Ta2W3C2N3 (Amm2)

Ta2W3C2N3 was built from Nb2W3C2N3 (Amm2; itself made from WN by substitution) by replacing Nb by Ta.

Method
Structure relaxed by r2SCAN in the program VASP. Relaxed separately: the machine-learned potential PET-MAD-S 1.6.

Computing times, on virtual CPUs of a shared Intel Xeon server
Method | k-points | One run
r2SCAN (VASP) | 11×12×11 | 3.5 min on 8 CPUs
LAK (VASP) | 11×12×11 | 9.4 min on 4 CPUs
PET-MAD-S 1.6 | n/a | under 1 s on 1 CPU
One run is the wall time to compute the 10-atom cell from scratch, at fixed geometry with those k-points, plus any analysis of its bands, orbitals and charges, which differs between methods.

The formation energy's elemental references include diamond-cubic C. The density of states is a broadened average over interpolated bands, and can be 20% or more from the value at the Fermi level itself.

Structure
data_Ta2W3C2N3
_symmetry_space_group_name_H-M 'Amm2'
_symmetry_Int_Tables_number 38
_cell_length_a 2.853
_cell_length_b 2.926
_cell_length_c 25.345
_cell_angle_alpha 90
_cell_angle_beta 90
_cell_angle_gamma 90
loop_
_atom_site_label
_atom_site_fract_x
_atom_site_fract_y
_atom_site_fract_z
C1 0 0 0.5324
C2 0 0 0.3358
N1 0 0 0.1342
N2 0 0 0.7321
N3 0 0 0.9328
Ta1 0.5 0 0.5998
Ta2 0.5 0 0.8004
W1 0.5 0 0.9993
W2 0.5 0 0.1996
W3 0.5 0 0.4004

Properties
Property | r2SCAN | PET-MAD-S 1.6
Formation energy (eV/atom) | −0.624 | −0.565
Volume per atom (Å³) | 10.58 | 10.55
Bulk modulus (GPa) | n/a | 304
Density of states at E_F (states/eV per atom) | 0.18 | n/a

It has no band gap in r2SCAN, and the states at the Fermi level are mainly W d and Ta d. Local-orbital LDA in the program SIESTA disagrees on the formation energy, giving −0.954 eV/atom.

Stability
At 0 K, PET-MAD-S 1.6 finds no imaginary vibration in a supercell of 40 atoms.